Relaxed structures: TaSi2C3

One point defect at a time was put into TaSi2C3: Si vacancy (site 2 of 4); Ta-on-Si antisite (site 4 of 4); Ta vacancy (site 1 of 2). The perfect cell has 48 atoms. Its lattice was held, and the atoms relaxed.

A neutral Si vacancy (site 2 of 4) in TaSi2C3 (P3m1), 48-atom cell, relaxed in r2SCAN:
{"group": "P3m1", "cell": {"a": 6.344, "c": 15.997}, "sites": [["C", "1a", 0, 0, 0.4776], ["C", "1a", 0, 0, 0.7821], ["C", "1b", "1/3", "2/3", 0.2912], ["C", "1b", "1/3", "2/3", 0.9791], ["C", "1c", "2/3", "1/3", 0.1287], ["C", "1c", "2/3", "1/3", 0.6027], ["C", "3d", 0.0009, 0.5004, 0.4486], ["C", "3d", 0.1666, 0.3332, 0.1347], ["C", "3d", 0.1761, 0.3523, 0.6052], ["C", "3d", 0.3311, 0.1655, 0.9771], ["C", "3d", 0.3774, 0.1887, 0.2866], ["C", "3d", 0.5011, 0.0021, 0.7928], ["Si", "1b", "1/3", "2/3", 0.1722], ["Si", "1c", "2/3", "1/3", 0.0113], ["Si", "1c", "2/3", "1/3", 0.4851], ["Si", "3d", 0.0033, 0.5017, 0.3301], ["Si", "3d", 0.1661, 0.3322, 0.0148], ["Si", "3d", 0.1679, 0.3358, 0.4871], ["Si", "3d", 0.3357, 0.1678, 0.1708], ["Ta", "1a", 0, 0, 0.6468], ["Ta", "1b", "1/3", "2/3", 0.846], ["Ta", "3d", 0.3249, 0.1625, 0.8428], ["Ta", "3d", 0.5012, 0.0024, 0.6639]]}

A neutral Si vacancy (site 2 of 4) in TaSi2C3 (P3m1), 48-atom cell, relaxed in PBEsol:
{"group": "P3m1", "cell": {"a": 6.326, "c": 15.985}, "sites": [["C", "1a", 0, 0, 0.4794], ["C", "1a", 0, 0, 0.7794], ["C", "1b", "1/3", "2/3", 0.2908], ["C", "1b", "1/3", "2/3", 0.9788], ["C", "1c", "2/3", "1/3", 0.1285], ["C", "1c", "2/3", "1/3", 0.6029], ["C", "3d", 0.0008, 0.5004, 0.4485], ["C", "3d", 0.1667, 0.3333, 0.1344], ["C", "3d", 0.1777, 0.3553, 0.6054], ["C", "3d", 0.331, 0.1655, 0.977], ["C", "3d", 0.3763, 0.1882, 0.2864], ["C", "3d", 0.5018, 0.0037, 0.7939], ["Si", "1b", "1/3", "2/3", 0.1718], ["Si", "1c", "2/3", "1/3", 0.0108], ["Si", "1c", "2/3", "1/3", 0.4852], ["Si", "3d", 0.0037, 0.5019, 0.3299], ["Si", "3d", 0.1662, 0.3324, 0.0145], ["Si", "3d", 0.1687, 0.3375, 0.4873], ["Si", "3d", 0.3356, 0.1678, 0.1704], ["Ta", "1a", 0, 0, 0.6449], ["Ta", "1b", "1/3", "2/3", 0.846], ["Ta", "3d", 0.322, 0.161, 0.8434], ["Ta", "3d", 0.5016, 0.0032, 0.6651]]}

A neutral Ta-on-Si antisite (site 4 of 4) in TaSi2C3 (P3m1), 48-atom cell, relaxed in r2SCAN:
{"group": "P3m1", "cell": {"a": 6.344, "c": 15.997}, "sites": [["C", "1a", 0, 0, 0.14], ["C", "1a", 0, 0, 0.6039], ["C", "1b", "1/3", "2/3", 0.4478], ["C", "1b", "1/3", "2/3", 0.7853], ["C", "1c", "2/3", "1/3", 0.2922], ["C", "1c", "2/3", "1/3", 0.9794], ["C", "3d", 0.1671, 0.3342, 0.2923], ["C", "3d", 0.1784, 0.3567, 0.9786], ["C", "3d", 0.3309, 0.1654, 0.7888], ["C", "3d", 0.3329, 0.1664, 0.4481], ["C", "3d", 0.5001, 0.0002, 0.6016], ["C", "3d", 0.5001, 0.0003, 0.1363], ["Si", "1a", 0, 0, 0.4868], ["Si", "1b", "1/3", "2/3", 0.3296], ["Si", "1c", "2/3", "1/3", 0.1738], ["Si", "3d", 0.0002, 0.5001, 0.4855], ["Si", "3d", 0.1673, 0.3346, 0.1738], ["Si", "3d", 0.333, 0.1665, 0.3294], ["Si", "3d", 0.5004, 0.0009, 0.0168], ["Ta", "1a", 0, 0, 0.008], ["Ta", "1b", "1/3", "2/3", 0.6587], ["Ta", "1c", "2/3", "1/3", 0.8414], ["Ta", "3d", 0.168, 0.3361, 0.8438], ["Ta", "3d", 0.337, 0.1685, 0.6612]]}

A neutral Ta-on-Si antisite (site 4 of 4) in TaSi2C3 (P3m1), 48-atom cell, relaxed in PBEsol:
{"group": "P3m1", "cell": {"a": 6.326, "c": 15.985}, "sites": [["C", "1a", 0, 0, 0.1394], ["C", "1a", 0, 0, 0.6043], ["C", "1b", "1/3", "2/3", 0.4479], ["C", "1b", "1/3", "2/3", 0.7842], ["C", "1c", "2/3", "1/3", 0.2922], ["C", "1c", "2/3", "1/3", 0.9792], ["C", "3d", 0.1671, 0.3342, 0.292], ["C", "3d", 0.1786, 0.3571, 0.9785], ["C", "3d", 0.3302, 0.1651, 0.7891], ["C", "3d", 0.3327, 0.1664, 0.4481], ["C", "3d", 0.5002, 0.0004, 0.1362], ["C", "3d", 0.5009, 0.0019, 0.6018], ["Si", "1a", 0, 0, 0.4868], ["Si", "1b", "1/3", "2/3", 0.3293], ["Si", "1c", "2/3", "1/3", 0.1736], ["Si", "3d", 0.1673, 0.3346, 0.1733], ["Si", "3d", 0.3329, 0.1664, 0.3292], ["Si", "3d", 0.5001, 0.0001, 0.4854], ["Si", "3d", 0.501, 0.0019, 0.0168], ["Ta", "1a", 0, 0, 0.0077], ["Ta", "1b", "1/3", "2/3", 0.658], ["Ta", "1c", "2/3", "1/3", 0.842], ["Ta", "3d", 0.1688, 0.3376, 0.8445], ["Ta", "3d", 0.3364, 0.1682, 0.6619]]}

A neutral Ta vacancy (site 1 of 2) in TaSi2C3 (P3m1), 48-atom cell, relaxed in r2SCAN:
{"group": "P3m1", "cell": {"a": 6.344, "c": 15.997}, "sites": [["C", "1a", 0, 0, 0.4492], ["C", "1a", 0, 0, 0.8038], ["C", "1b", "1/3", "2/3", 0.2907], ["C", "1b", "1/3", "2/3", 0.9764], ["C", "1c", "2/3", "1/3", 0.1359], ["C", "1c", "2/3", "1/3", 0.6009], ["C", "3d", 0.0002, 0.5001, 0.447], ["C", "3d", 0.1669, 0.3338, 0.1347], ["C", "3d", 0.1714, 0.3429, 0.6028], ["C", "3d", 0.3325, 0.1663, 0.2911], ["C", "3d", 0.335, 0.1675, 0.9795], ["C", "3d", 0.5014, 0.0028, 0.7902], ["Si", "1a", 0, 0, 0.33], ["Si", "1b", "1/3", "2/3", 0.1725], ["Si", "1c", "2/3", "1/3", 0.0171], ["Si", "1c", "2/3", "1/3", 0.4835], ["Si", "3d", 0.0003, 0.5002, 0.3288], ["Si", "3d", 0.1665, 0.333, 0.4872], ["Si", "3d", 0.1668, 0.3337, 0.0153], ["Si", "3d", 0.3331, 0.1665, 0.1727], ["Ta", "1b", "1/3", "2/3", 0.8395], ["Ta", "3d", 0.0055, 0.5028, 0.6564], ["Ta", "3d", 0.3345, 0.1673, 0.8457]]}

A neutral Ta vacancy (site 1 of 2) in TaSi2C3 (P3m1), 48-atom cell, relaxed in PBEsol:
{"group": "P3m1", "cell": {"a": 6.326, "c": 15.985}, "sites": [["C", "1a", 0, 0, 0.4495], ["C", "1a", 0, 0, 0.8009], ["C", "1b", "1/3", "2/3", 0.2906], ["C", "1b", "1/3", "2/3", 0.9764], ["C", "1c", "2/3", "1/3", 0.1356], ["C", "1c", "2/3", "1/3", 0.6013], ["C", "3d", 0.0004, 0.5002, 0.4471], ["C", "3d", 0.1669, 0.3338, 0.1345], ["C", "3d", 0.1706, 0.3412, 0.6034], ["C", "3d", 0.3325, 0.1663, 0.291], ["C", "3d", 0.3346, 0.1673, 0.9792], ["C", "3d", 0.5016, 0.0033, 0.7904], ["Si", "1a", 0, 0, 0.3299], ["Si", "1b", "1/3", "2/3", 0.1722], ["Si", "1c", "2/3", "1/3", 0.0165], ["Si", "1c", "2/3", "1/3", 0.4836], ["Si", "3d", 0.0003, 0.5002, 0.3286], ["Si", "3d", 0.1666, 0.3333, 0.4873], ["Si", "3d", 0.1669, 0.3337, 0.0149], ["Si", "3d", 0.333, 0.1665, 0.1724], ["Ta", "1b", "1/3", "2/3", 0.8404], ["Ta", "3d", 0.0045, 0.5023, 0.6577], ["Ta", "3d", 0.333, 0.1665, 0.8457]]}
